Relaxed structures: MoSi2

Films of MoSi2 with (0001) faces were cut to different thicknesses. Each has the bulk's composition, and bare surfaces. The in-plane lattice was held at the bulk's, and all atoms relaxed.

The (0001) surface of MoSi2 (P6222), 6.6 Å film, relaxed in PBEsol (Quantum ESPRESSO):
9
Lattice="4.5724 0 0 -2.2862 3.9598 0 0 0 17.3813" pbc="T T F"
Si 0.025 1.358 6.471
Si 2.261 2.602 6.471
Mo 2.286 0 6.651
Si 3.488 0.626 8.691
Mo 1.143 1.98 8.691
Si -1.201 3.334 8.691
Mo -1.143 1.98 10.73
Si 1.163 0.701 10.91
Si 1.123 3.259 10.91

The (0001) surface of MoSi2 (P6222), 8.8 Å film, relaxed in PBEsol (Quantum ESPRESSO):
12
Lattice="4.5724 0 0 -2.2862 3.9598 0 0 0 19.5719" pbc="T T F"
Si 0.043 1.355 6.47
Si 2.244 2.604 6.47
Mo 2.286 0 6.654
Si 3.471 0.645 8.682
Mo 1.143 1.98 8.728
Si -1.185 3.315 8.682
Mo -1.143 1.98 10.844
Si 1.102 0.645 10.89
Si 1.185 3.315 10.89
Mo 2.286 0 12.918
Si -0.043 1.355 13.102
Si 2.329 2.604 13.102

The (0001) surface of MoSi2 (P6222), 11.0 Å film, relaxed in PBEsol (Quantum ESPRESSO):
15
Lattice="4.5724 0 0 -2.2862 3.9598 0 0 0 21.7626" pbc="T T F"
Si 0.044 1.36 6.468
Si 2.242 2.6 6.468
Mo 2.286 0 6.659
Si 3.474 0.654 8.683
Mo 1.143 1.98 8.734
Si -1.188 3.305 8.683
Si 1.121 0.647 10.881
Mo -1.143 1.98 10.881
Si 1.165 3.313 10.881
Mo 2.286 0 13.028
Si -0.018 1.278 13.079
Si 2.304 2.682 13.079
Mo 1.143 1.98 15.104
Si 3.373 0.642 15.295
Si -1.086 3.318 15.295

The (0001) surface of MoSi2 (P6222), 13.1 Å film, relaxed in PBEsol (Quantum ESPRESSO):
18
Lattice="4.5724 0 0 -2.2862 3.9598 0 0 0 23.9532" pbc="T T F"
Si 0.044 1.359 6.474
Si 2.242 2.601 6.474
Mo 2.286 0 6.661
Si 3.473 0.655 8.686
Mo 1.143 1.98 8.741
Si -1.187 3.305 8.686
Si 1.126 0.64 10.884
Mo -1.143 1.98 10.891
Si 1.16 3.319 10.884
Mo 2.286 0 13.062
Si -0.009 1.295 13.069
Si 2.295 2.664 13.069
Mo 1.143 1.98 15.212
Si 3.456 0.625 15.267
Si -1.17 3.335 15.267
Mo -1.143 1.98 17.293
Si 1.155 0.718 17.479
Si 1.131 3.242 17.479
